Crystal record: Zr4SnTe10 (C2/m)

Zr4SnTe10 was modelled from Zr4SnSe10 (C2/m; itself made from ZrSe2 by substitution) by replacing Se by Te.

Method
VASP relaxed the cell in r2SCAN+D3(BJ), with PBE PAW potentials (Zr_sv, Sn_d, Te), a 450 eV cutoff, Gaussian smearing of 0.1 eV. A copy was also relaxed with rev-vdW-DF2 (VASP).

Computing times, on virtual CPUs of a shared Intel Xeon server
Method | k-points | One run
r2SCAN+D3(BJ) (VASP) | 8×5×8 | not given
r2SCAN+D3(BJ) (GPAW) | 8×5×8 | 1.9 h on 8 CPUs
rev-vdW-DF2 (VASP) | 8×5×8 | not given
SCAN+rVV10 (VASP) | 8×5×8 | not given
HSE06+D3(BJ) (VASP) | 4×3×4 | not given
One run is the wall time to compute the 15-atom cell from scratch, at fixed geometry with those k-points, plus any analysis of its bands, orbitals and charges, which differs between methods.

The density of states is a broadened average over interpolated bands, and can be 20% or more from the value at the Fermi level itself.

Structure
{"space_group": "C2/m (No. 12)", "abc_angstrom": [35.352, 3.983, 6.661], "angles": [90, 90.1, 90], "sites": [["Te", "4i", 0.6695, 0, 0.2704], ["Te", "4i", 0.1355, 0, 0.7388], ["Te", "4i", 0.0701, 0, 0.2681], ["Te", "4i", 0.4626, 0, 0.2564], ["Te", "4i", 0.2669, 0, 0.2633], ["Zr", "4i", 0.2006, 0, 0.0022], ["Zr", "4i", 0.6032, 0, 0.0106], ["Sn", "2a", 0, 0, 0]]}

Properties
Formation energy (eV/atom): r2SCAN+D3(BJ) gives −0.864, rev-vdW-DF2 gives −0.727
Volume per atom (Å³): r2SCAN+D3(BJ) gives 31.26, rev-vdW-DF2 gives 30.62
Density of states within 0.4 eV of E_F (states/eV per atom): r2SCAN+D3(BJ) gives 0.29, rev-vdW-DF2 gives 0.38

It has no band gap in r2SCAN+D3(BJ), and the states at the Fermi level are mainly Te p and Zr d.